Relaxed structures: Sc6InN7

One point defect at a time was put into Sc6InN7: Sc vacancy (site 1 of 3); Sc vacancy (site 3 of 3); In-on-Sc antisite (site 3 of 3). The perfect cell has 28 atoms. Its lattice was held, and the atoms relaxed.

Sc6InN7 (Immm), relaxed in PBE (VASP):
{"group": "Immm", "cell": {"a": 3.22, "b": 4.547, "c": 22.479}, "sites": [["In", "2a", 0, 0, 0], ["N", "2d", 0, 0.5, 0], ["N", "4j", 0, 0.5, 0.1427], ["N", "4j", 0, 0.5, 0.2847], ["N", "4j", 0, 0.5, 0.4242], ["Sc", "4i", 0, 0, 0.1436], ["Sc", "4i", 0, 0, 0.2854], ["Sc", "4i", 0, 0, 0.4276]]}

A neutral Sc vacancy (site 1 of 3) in Sc6InN7 (Immm), 28-atom cell, spin-polarized, relaxed in PBE (VASP):
27
Lattice="3.2204 4.5466 0 3.2204 -4.5466 0 -1.6102 -2.2733 -11.2395" pbc="T T T"
N 1.613 -4.547 -11.203
N 1.607 0.001 -11.203
N 0.005 -2.274 -9.559
N 3.216 -2.272 -9.559
Sc 0 0 -9.587
Sc 3.22 0 -9.612
N 1.61 -4.526 -8.03
N 1.61 -0.02 -8.03
Sc 1.61 2.273 -8.025
Sc 1.61 -2.273 -7.905
N -0.086 -2.274 -6.521
N 3.306 -2.273 -6.521
Sc 0 0 -6.363
Sc 3.22 0 -6.367
N 4.831 -0.155 -4.842
N 1.61 0.155 -4.842
Sc 1.61 2.273 -4.819
Sc 0 0 -3.279
Sc 3.22 0 -3.278
N 3.307 -2.274 -3.094
N 3.134 2.274 -3.094
Sc 1.61 -2.273 -1.74
N 1.611 -0.027 -1.705
N 4.83 0.027 -1.705
Sc 1.61 2.273 -1.605
In 0 0 -0.028
In 3.22 0 -0.012

A neutral Sc vacancy (site 3 of 3) in Sc6InN7 (Immm), 28-atom cell, relaxed in PBE (VASP):
27
Lattice="3.2204 4.5466 0 3.2204 -4.5466 0 -1.6102 -2.2733 -11.2395" pbc="T T T"
N 1.704 -4.548 -11.107
N 1.516 0.002 -11.107
Sc 3.22 0 -9.734
Sc 0 0 -9.587
N 0.002 -2.292 -9.525
N 3.219 -2.255 -9.525
N 1.614 -4.544 -7.978
Sc 1.61 -2.273 -8.008
N 1.606 -0.003 -7.978
Sc 1.61 2.273 -8.029
N -0.002 -2.276 -6.427
N 3.222 -2.271 -6.427
Sc 0 0 -6.397
Sc 3.22 0 -6.42
N 1.61 -0.02 -4.839
N 4.83 0.02 -4.839
Sc 1.61 2.273 -4.839
Sc 1.61 -2.273 -4.716
N 3.31 -2.273 -3.338
N 3.13 2.273 -3.338
Sc 0 0 -3.178
Sc 3.22 0 -3.181
N 4.83 -0.146 -1.717
N 1.611 0.146 -1.717
Sc 1.61 2.273 -1.608
In 0 0 -0.084
In 3.22 0 -0.081

A neutral In-on-Sc antisite (site 3 of 3) in Sc6InN7 (Immm), 28-atom cell, relaxed in PBE (VASP):
28
Lattice="3.2204 4.5466 0 3.2204 -4.5466 0 -1.6102 -2.2733 -11.2395" pbc="T T T"
N 1.635 -4.547 -11.204
In 1.61 -2.273 -11.213
N 1.586 0 -11.204
In 1.61 2.273 -11.213
Sc 0 0 -9.604
Sc 3.22 0 -9.606
N 0 -2.278 -9.53
N 3.22 -2.268 -9.53
N 1.609 -4.548 -8.02
Sc 1.61 -2.273 -8.005
N 1.611 0.001 -8.02
Sc 1.61 2.273 -8.003
N 0.001 -2.273 -6.415
N 3.219 -2.274 -6.415
Sc 0 0 -6.42
Sc 3.22 0 -6.421
Sc 1.61 -2.273 -4.838
N 1.61 -0.015 -4.832
N 4.831 0.015 -4.832
Sc 1.61 2.273 -4.83
N 3.265 -2.273 -3.276
N 3.176 2.273 -3.276
Sc 0 0 -3.241
Sc 3.22 0 -3.242
In 1.61 -2.273 -1.652
N 4.831 -0.056 -1.68
N 1.61 0.056 -1.68
Sc 1.61 2.273 -1.628
